Relaxed structures: Mn3Si

In Mn3Si, one Mn atom in 24 (next to 4 Mn and 4 Si) was replaced by Co or Re. All runs used one cell of 32 atoms, in which the atoms and the lattice relaxed.

Co substituting for Mn (next to 4 Mn and 4 Si) in Mn3Si (Fm-3m), 1 in 24, spin-polarized, relaxed in PBEsol (doubtful):
{"group": "F-43m", "cell": {"a": 11.121}, "sites": [["Co", "4a", 0, 0, 0], ["Mn", "4b", 0, 0, 0.5], ["Mn", "4c", 0.25, 0.25, 0.25], ["Mn", "4d", 0.25, 0.25, 0.75], ["Mn", "16e", 0.1252, 0.1252, 0.6252], ["Mn", "16e", 0.1256, 0.1256, 0.1256], ["Mn", "24f", 0, 0, 0.2487], ["Mn", "24g", 0.0006, 0.25, 0.75], ["Si", "16e", 0.1247, 0.1247, 0.8753], ["Si", "16e", 0.1251, 0.1251, 0.3749]]}

Re substituting for Mn (next to 4 Mn and 4 Si) in Mn3Si (Fm-3m), 1 in 24, spin-polarized, relaxed in PBEsol (doubtful):
{"group": "F-43m", "cell": {"a": 11.186}, "sites": [["Mn", "4b", 0, 0, 0.5], ["Mn", "4c", 0.25, 0.25, 0.25], ["Mn", "4d", 0.25, 0.25, 0.75], ["Mn", "16e", 0.1245, 0.1245, 0.6245], ["Mn", "16e", 0.128, 0.128, 0.128], ["Mn", "24f", 0, 0, 0.2511], ["Mn", "24g", 0.0003, 0.25, 0.25], ["Re", "4a", 0, 0, 0], ["Si", "16e", 0.1247, 0.1247, 0.3753], ["Si", "16e", 0.1281, 0.1281, 0.8719]]}
